Relaxed structures: Si

In pure Si, every Si atom was replaced by C, Ge or Sn. Each began in the structure of Si, and the atoms and the lattice relaxed within its symmetry.

C (Ia-3), relaxed in PBE (GPAW):
{"group": "Ia-3", "cell": {"a": 4.477}, "sites": [["C", "16c", 0.0939, 0.0939, 0.0939]]}

Sn (Ia-3), relaxed in PBE (GPAW):
{"group": "Ia-3", "cell": {"a": 8.083}, "sites": [["Sn", "16c", 0.1028, 0.1028, 0.1028]]}
